Relaxed structures: WIr

Shear strain was applied to WIr between [001] and [100]. The strain is the decrease of the right angle between them, in hundredths of a radian. Only the atoms relaxed in the strained cells.

WIr (Cmmm), +1.5% shear strain between [001] and [100], relaxed in r2SCAN:
{"group": "C2/m", "cell": {"a": 6.519, "b": 6.647, "c": 2.779, "beta": 90.86}, "sites": [["Ir", "4i", 0.2047, 0.5, 0.4962], ["W", "4g", 0, 0.2003, 0]]}

WIr (Cmmm), +1.5% shear strain between [001] and [100], relaxed in PBEsol:
{"group": "C2/m", "cell": {"a": 6.435, "b": 6.694, "c": 2.763, "beta": 90.86}, "sites": [["Ir", "4i", 0.205, 0.5, 0.4968], ["W", "4g", 0, 0.2018, 0]]}

WIr (Cmmm), +1.5% shear strain between [001] and [100], relaxed in HSE06:
{"group": "C2/m", "cell": {"a": 6.594, "b": 6.521, "c": 2.776, "beta": 90.86}, "sites": [["Ir", "4i", 0.2037, 0.5, 0.4957], ["W", "4g", 0, 0.1992, 0]]}

WIr (Cmmm), +3% shear strain between [001] and [100], relaxed in r2SCAN:
{"group": "C2/m", "cell": {"a": 6.519, "b": 6.647, "c": 2.779, "beta": 91.72}, "sites": [["Ir", "4i", 0.2046, 0.5, 0.4924], ["W", "4g", 0, 0.2002, 0]]}

WIr (Cmmm), +3% shear strain between [001] and [100], relaxed in PBEsol:
{"group": "C2/m", "cell": {"a": 6.436, "b": 6.694, "c": 2.764, "beta": 91.72}, "sites": [["Ir", "4i", 0.2049, 0.5, 0.4936], ["W", "4g", 0, 0.2018, 0]]}

WIr (Cmmm), +3% shear strain between [001] and [100], relaxed in HSE06:
{"group": "C2/m", "cell": {"a": 6.594, "b": 6.521, "c": 2.776, "beta": 91.72}, "sites": [["Ir", "4i", 0.2036, 0.5, 0.4915], ["W", "4g", 0, 0.1991, 0]]}

WIr (Cmmm), +4.5% shear strain between [001] and [100], relaxed in r2SCAN:
{"group": "C2/m", "cell": {"a": 6.52, "b": 6.647, "c": 2.779, "beta": 92.58}, "sites": [["Ir", "4i", 0.2045, 0.5, 0.4884], ["W", "4g", 0, 0.2002, 0]]}

WIr (Cmmm), +4.5% shear strain between [001] and [100], relaxed in PBEsol:
{"group": "C2/m", "cell": {"a": 6.437, "b": 6.694, "c": 2.764, "beta": 92.58}, "sites": [["Ir", "4i", 0.2048, 0.5, 0.4902], ["W", "4g", 0, 0.2017, 0]]}

WIr (Cmmm), +4.5% shear strain between [001] and [100], relaxed in HSE06:
{"group": "C2/m", "cell": {"a": 6.595, "b": 6.521, "c": 2.776, "beta": 92.58}, "sites": [["Ir", "4i", 0.2035, 0.5, 0.4872], ["W", "4g", 0, 0.199, 0]]}
